Relaxed structures: La2O3

A uniaxial stress strained La2O3 along [1-100]. Positive strain is tensile. The atoms and the rest of the lattice relaxed, so that the only stress is the imposed one.

La2O3 (P-3m1), relaxed in r2SCAN (VASP):
{"group": "P-3m1", "cell": {"a": 3.931, "c": 6.12}, "sites": [["La", "2d", "1/3", "2/3", 0.2461], ["O", "1a", 0, 0, 0], ["O", "2d", "1/3", "2/3", 0.6462]]}

La2O3 (P-3m1), relaxed in vdW-DF-cx (SIESTA):
{"group": "P-3m1", "cell": {"a": 3.927, "c": 6.033}, "sites": [["La", "2d", "1/3", "2/3", 0.2438], ["O", "1a", 0, 0, 0], ["O", "2d", "1/3", "2/3", 0.6467]]}

La2O3 (P-3m1), -1% uniaxial strain along [1-100], relaxed in r2SCAN (VASP):
{"group": "C2/m", "cell": {"a": 6.741, "b": 3.956, "c": 6.136, "beta": 90.45}, "sites": [["La", "4i", 0.1694, 0.5, 0.7537], ["O", "2a", 0, 0, 0], ["O", "4i", 0.1674, 0.5, 0.3541]]}

La2O3 (P-3m1), -1% uniaxial strain along [1-100], relaxed in PBEsol (Quantum ESPRESSO):
{"group": "C2/m", "cell": {"a": 6.704, "b": 3.933, "c": 6.062, "beta": 90.41}, "sites": [["La", "4i", 0.1692, 0.5, 0.7545], ["O", "2a", 0, 0, 0], ["O", "4i", 0.1675, 0.5, 0.3543]]}

La2O3 (P-3m1), -1% uniaxial strain along [1-100], relaxed in vdW-DF-cx (SIESTA):
{"group": "C2/m", "cell": {"a": 6.734, "b": 3.95, "c": 6.049, "beta": 90.33}, "sites": [["La", "4i", 0.1687, 0.5, 0.756], ["O", "2a", 0, 0, 0], ["O", "4i", 0.1676, 0.5, 0.3538]]}

La2O3 (P-3m1), +1% uniaxial strain along [1-100], relaxed in r2SCAN (VASP):
{"group": "C2/m", "cell": {"a": 6.877, "b": 3.907, "c": 6.106, "beta": 90.46}, "sites": [["La", "4i", 0.164, 0.5, 0.2461], ["O", "2a", 0, 0, 0], ["O", "4i", 0.166, 0.5, 0.6465]]}

La2O3 (P-3m1), +1% uniaxial strain along [1-100], relaxed in PBEsol (Quantum ESPRESSO):
{"group": "C2/m", "cell": {"a": 6.84, "b": 3.886, "c": 6.031, "beta": 90.43}, "sites": [["La", "4i", 0.1641, 0.5, 0.2454], ["O", "2a", 0, 0, 0], ["O", "4i", 0.166, 0.5, 0.6464]]}

La2O3 (P-3m1), +1% uniaxial strain along [1-100], relaxed in vdW-DF-cx (SIESTA):
{"group": "C2/m", "cell": {"a": 6.87, "b": 3.909, "c": 6.013, "beta": 90.29}, "sites": [["La", "4i", 0.1649, 0.5, 0.2437], ["O", "2a", 0, 0, 0], ["O", "4i", 0.1658, 0.5, 0.6473]]}

La2O3 (P-3m1), +2% uniaxial strain along [1-100], relaxed in r2SCAN (VASP):
{"group": "C2/m", "cell": {"a": 6.945, "b": 3.884, "c": 6.095, "beta": 90.93}, "sites": [["La", "4i", 0.1613, 0.5, 0.2462], ["O", "2a", 0, 0, 0], ["O", "4i", 0.1655, 0.5, 0.6467]]}

La2O3 (P-3m1), +2% uniaxial strain along [1-100], relaxed in PBEsol (Quantum ESPRESSO):
{"group": "C2/m", "cell": {"a": 6.907, "b": 3.864, "c": 6.02, "beta": 90.86}, "sites": [["La", "4i", 0.1616, 0.5, 0.2455], ["O", "2a", 0, 0, 0], ["O", "4i", 0.1655, 0.5, 0.6467]]}

La2O3 (P-3m1), +2% uniaxial strain along [1-100], relaxed in vdW-DF-cx (SIESTA):
{"group": "C2/m", "cell": {"a": 6.938, "b": 3.887, "c": 5.997, "beta": 90.69}, "sites": [["La", "4i", 0.1625, 0.5, 0.2437], ["O", "2a", 0, 0, 0], ["O", "4i", 0.1652, 0.5, 0.6478]]}

La2O3 (P-3m1), +2% uniaxial strain along [1-100], other dimensions held, relaxed in r2SCAN (VASP):
{"group": "C2/m", "cell": {"a": 6.945, "b": 3.931, "c": 6.12, "beta": 90.0}, "sites": [["La", "4i", 0.1642, 0.5, 0.7529], ["O", "2a", 0, 0, 0], ["O", "4i", 0.1659, 0.5, 0.3534]]}

La2O3 (P-3m1), +2% uniaxial strain along [1-100], other dimensions held, relaxed in PBEsol (Quantum ESPRESSO):
{"group": "C2/m", "cell": {"a": 6.907, "b": 3.91, "c": 6.046, "beta": 90.0}, "sites": [["La", "4i", 0.1643, 0.5, 0.7537], ["O", "2a", 0, 0, 0], ["O", "4i", 0.1659, 0.5, 0.3535]]}

La2O3 (P-3m1), +2% uniaxial strain along [1-100], other dimensions held, relaxed in vdW-DF-cx (SIESTA):
{"group": "C2/m", "cell": {"a": 6.938, "b": 3.927, "c": 6.033, "beta": 90.0}, "sites": [["La", "4i", 0.1644, 0.5, 0.7553], ["O", "2a", 0, 0, 0], ["O", "4i", 0.1658, 0.5, 0.3524]]}
